Trigonal MnSnNP from first principles

MnSnNP was built from MnSnNSb (P3m1; itself made from GaN by substitution) by replacing Sb by P.

How was it computed?
Structure relaxed by PBEsol in the program VASP. Relaxed separately: the machine-learned potential MACE-MPA-0.

Computing times, on virtual CPUs of a shared server
Method | k-points | One run
PBEsol (VASP) | 12×12×5 | 3.7 min on 2 CPUs
MACE-MPA-0 | n/a | under 1 s on 1 CPU
One run is the wall time to compute the 4-atom cell from scratch, at fixed geometry with those k-points, plus any analysis of its bands, orbitals and charges, which differs between methods.

The density of states is a broadened average over interpolated bands, and can be 20% or more from the value at the Fermi level itself. The formation energy's elemental references include antiferromagnetic fcc Mn and orthorhombic P. The Fermi velocity is from interpolated bands, which at times puts it 10 to 20% too low. The spins were started parallel, and another order may lie lower.

Where are the atoms?
Trigonal, P3m1 (No. 156), with a = 3.324 Å, c = 6.719 Å
N 1a (0, 0, 0.331)
Mn 1a (0, 0, 0.049)
Sn 1b (1/3, 2/3, 0.480)
P 1b (1/3, 2/3, 0.890)

What does the calculation predict?
Property | Method and value
Formation energy (eV/atom) | PBEsol gives 0.035, MACE-MPA-0 gives −0.002
Spin moment per atom (μB) | PBEsol gives 0.49
Volume per atom (Å³) | PBEsol gives 16.07, MACE-MPA-0 gives 16.77
Bulk modulus (GPa) | MACE-MPA-0 gives 56
Density of states at E_F (states/eV per atom) | PBEsol gives 0.51
Mean Fermi velocity (10⁵ m/s) | PBEsol gives 3.1

It has no band gap in PBEsol, and the states at the Fermi level are mainly Mn d.

What is known of its stability?
At 0 K, MACE-MPA-0 finds no imaginary vibration in a supercell of 16 atoms. In PBEsol it is unstable against its elements.